Hexagonal TbCr6Si6 from first principles

The starting structure is that of LuFe6Ge6 (P6/mmm), with Lu replaced by Tb, Fe replaced by Cr, and Ge replaced by Si.

Method
VASP relaxed the atoms and the lattice in PBE, with PBE PAW potentials (Si, Cr_pv, Tb_3), a 520 eV cutoff, Gaussian smearing of 0.1 eV and 6×6×3 k-points along the computed cell's own vectors. The spins are collinear and spin–orbit coupling is left out, so no moment has an orbital part. An atom's moment is the part within a sphere round it, so the atoms' moments needn't add up to the cell's.

Computing times, on virtual CPUs of a shared server
Method | k-points | Work | Runs | Total CPU time
PBE (VASP) | 6×6×3 | 1 cell of 13 atoms, relaxed | 5 | 89 min
A total includes any relaxation, mostly from another method's geometry, and further runs for band edges, spin states, other properties or references, whose cells and meshes can differ.

The 4f electrons of Tb are frozen in the core, as in Tb³⁺, so no computed moment includes theirs. By Hund's rules the free ion has 9 μB, from spin and orbit together, and a crystal's field can lower that. The PBE formation energy is against the pure elements, each relaxed by the same method, and has no fitted corrections. In a test on known compounds, such values lay typically 0.05 eV per atom from measured enthalpies, and over 0.18 in one case of ten. It doesn't show whether the crystal is stable against other compounds.

Structure
The crystal is hexagonal (P6/mmm). Its 13-atom cell in POSCAR format:
TbCr6Si6
1.0
4.9895 0 0
-2.4948 4.3211 0
0 0 8.1092
Si Cr Tb
6 6 1
Direct
0 0 0.352
0 0 0.648
0.6667 0.3333 0.5
0.3333 0.6667 0.5
0.6667 0.3333 0
0.3333 0.6667 0
0 0.5 0.2511
0.5 0 0.2511
0.5 0.5 0.2511
0 0.5 0.7489
0.5 0 0.7489
0.5 0.5 0.7489
0 0 0

Spin moments in μB, without the 4f electrons of Tb, in the same order of atoms:
PBE: 0.00 0.00 0.00 0.00 0.00 0.00 0.00 0.00 0.00 0.00 0.00 0.00 0.00

Results
Property | Method and value
Net spin moment of the 13-atom cell, without the 4f electrons of Tb | PBE gives 0.00 μB
Formation energy | PBE gives −0.352 eV/atom
Volume | PBE gives 13.45 Å³ per atom

In PBE the state given has no atom with a moment of 0.1 μB or more, and no gap or one of under 0.1 eV. Its spins started with sizes of 3 μB on Cr. The crystal was first relaxed from a start with parallel spins, and two other patterns of signs were then tried at that geometry. Both ended with much the same moments as the first. An order that wasn't tried may lie lower. The relaxation kept the symmetry of the atoms and their starting spins. Any distortions of under 0.02 Å were then averaged out.